Relaxed structures: MgLaYAl

Films of MgLaYAl with (110) faces were cut to different thicknesses. Each has the bulk's composition, and bare surfaces. The in-plane lattice was held at the bulk's, and all atoms relaxed.

The (110) surface of MgLaYAl (F-43m), 5.3 Å film, relaxed in r2SCAN (VASP):
8
Lattice="7.5623 0 0 0 5.3473 0 0 0 15.6392" pbc="T T F"
La 3.697 2.674 6.061
Y 0.063 2.674 6.488
Mg 5.835 0 6.625
Al 1.749 0 6.867
Al 5.53 2.674 8.772
Mg 2.054 2.674 9.015
Y 3.844 0 9.151
La 7.478 0 9.578

The (110) surface of MgLaYAl (F-43m), 5.3 Å film, relaxed in PBEsol (VASP):
8
Lattice="7.4651 0 0 0 5.2787 0 0 0 15.6392" pbc="T T F"
La 3.637 2.639 6.126
Y 0.076 2.639 6.474
Mg 5.723 0 6.626
Al 1.762 0 6.888
Al 5.495 2.639 8.752
Mg 1.991 2.639 9.013
Y 3.808 0 9.165
La 7.369 0 9.513

The (110) surface of MgLaYAl (F-43m), 7.9 Å film, relaxed in r2SCAN (VASP):
12
Lattice="7.5623 0 0 0 5.3473 0 0 0 18.2785" pbc="T T F"
Mg 5.719 0 6.251
La 3.744 2.674 6.462
Al 1.884 0 6.648
Y 0 2.674 6.629
Y 3.889 0 9.139
La 7.464 0 9.139
Mg 1.947 2.674 9.139
Al 5.6 2.674 9.139
Al 1.884 0 11.631
Y 0 2.674 11.649
La 3.744 2.674 11.817
Mg 5.719 0 12.027

The (110) surface of MgLaYAl (F-43m), 7.9 Å film, relaxed in PBEsol (VASP):
12
Lattice="7.4651 0 0 0 5.2787 0 0 0 18.2785" pbc="T T F"
Mg 5.644 0 6.282
La 3.699 2.639 6.519
Al 1.858 0 6.686
Y 0.001 2.639 6.665
Y 3.84 0 9.139
La 7.366 0 9.139
Mg 1.914 2.639 9.139
Al 5.535 2.639 9.139
Al 1.858 0 11.592
Y 0.001 2.639 11.613
La 3.699 2.639 11.759
Mg 5.644 0 11.997

The (110) surface of MgLaYAl (F-43m), 10.6 Å film, relaxed in r2SCAN (VASP):
16
Lattice="7.5623 0 0 0 5.3473 0 0 0 20.9177" pbc="T T F"
La 3.748 2.674 6.341
Mg 5.674 0 6.425
Y 0.009 2.674 6.45
Al 1.918 0 6.679
Mg 1.901 2.674 8.994
Al 5.655 2.674 9.016
Y 3.81 0 9.232
La 7.535 0 9.252
Y 0.028 2.674 11.686
La 3.753 2.674 11.665
Al 1.874 0 11.902
Mg 5.682 0 11.924
Al 5.699 2.674 14.239
Y 3.79 0 14.468
Mg 1.893 2.674 14.492
La 7.529 0 14.577

The (110) surface of MgLaYAl (F-43m), 10.6 Å film, relaxed in PBEsol (VASP):
16
Lattice="7.4651 0 0 0 5.2787 0 0 0 20.9177" pbc="T T F"
Mg 5.588 0 6.449
La 3.699 2.639 6.424
Y 0.008 2.639 6.539
Al 1.905 0 6.717
Mg 1.891 2.639 9.047
Al 5.569 2.639 9.056
Y 3.763 0 9.246
La 7.437 0 9.236
Y 0.031 2.639 11.672
La 3.704 2.639 11.681
Al 1.837 0 11.862
Mg 5.624 0 11.871
Al 5.637 2.639 14.201
Y 3.741 0 14.378
La 7.432 0 14.494
Mg 1.856 2.639 14.468
